Relaxed structures: Sc6Cu4AlIn

The In and Al atoms of Sc6Cu4AlIn were arranged in different patterns on the sites that they share. All patterns used one cell of 24 atoms with 4 of these sites, and the atoms and the lattice relaxed.

Sc6Cu4AlIn (Fmmm), relaxed in r2SCAN (VASP):
{"group": "Fmmm", "cell": {"a": 6.571, "b": 6.574, "c": 20.411}, "sites": [["Al", "4a", 0, 0, 0], ["Cu", "8i", 0, 0, 0.1701], ["Cu", "8i", 0, 0, 0.3293], ["In", "4b", 0, 0, 0.5], ["Sc", "8f", 0.25, 0.25, 0.25], ["Sc", "16j", 0.25, 0.25, 0.0945]]}

Sc6Cu4AlIn (started in Fmmm), relaxed in PBEsol (VASP) (doubtful: it relaxed to a cell whose proportions differ from the given one's by over 8%):
{"group": "I4/mmm", "cell": {"a": 4.593, "c": 20.329}, "sites": [["Al", "2b", 0, 0, 0.5], ["Cu", "4e", 0, 0, 0.171], ["Cu", "4e", 0, 0, 0.3294], ["In", "2a", 0, 0, 0], ["Sc", "4d", 0, 0.5, 0.25], ["Sc", "8g", 0, 0.5, 0.0947]]}

Sc6Cu4AlIn (Cmmm), relaxed in r2SCAN (VASP):
{"group": "Cmmm", "cell": {"a": 6.58, "b": 20.355, "c": 3.289}, "sites": [["Al", "2c", 0, 0.5, 0.5], ["Cu", "4j", 0, 0.1698, 0.5], ["Cu", "4j", 0, 0.3294, 0.5], ["In", "2d", 0, 0, 0.5], ["Sc", "4e", 0.25, 0.25, 0], ["Sc", "8p", 0.2439, 0.4057, 0]]}

Sc6Cu4AlIn (Cmmm), relaxed in PBEsol (VASP) (doubtful: it relaxed to a cell whose proportions differ from the given one's by over 8%):
{"group": "Cmmm", "cell": {"a": 6.505, "b": 20.26, "c": 3.251}, "sites": [["Al", "2c", 0, 0.5, 0.5], ["Cu", "4j", 0, 0.1702, 0.5], ["Cu", "4j", 0, 0.329, 0.5], ["In", "2d", 0, 0, 0.5], ["Sc", "4e", 0.25, 0.25, 0], ["Sc", "8p", 0.244, 0.4056, 0]]}

Sc6Cu4AlIn (Pmmm), relaxed in r2SCAN (VASP):
{"group": "Pmmm", "cell": {"a": 3.285, "b": 6.583, "c": 10.181}, "sites": [["Al", "1d", 0.5, 0, 0.5], ["Cu", "2s", 0.5, 0, 0.1579], ["Cu", "2t", 0.5, 0.5, 0.1615], ["In", "1h", 0.5, 0.5, 0.5], ["Sc", "2m", 0, 0.2517, 0], ["Sc", "4u", 0, 0.2433, 0.3114]]}

Sc6Cu4AlIn (Pmmm), relaxed in PBEsol (VASP) (doubtful: it relaxed to a cell whose proportions differ from the given one's by over 8%):
{"group": "Pmmm", "cell": {"a": 3.249, "b": 6.506, "c": 10.135}, "sites": [["Al", "1d", 0.5, 0, 0.5], ["Cu", "2s", 0.5, 0, 0.1572], ["Cu", "2t", 0.5, 0.5, 0.1605], ["In", "1h", 0.5, 0.5, 0.5], ["Sc", "2m", 0, 0.2517, 0], ["Sc", "4u", 0, 0.2434, 0.3113]]}
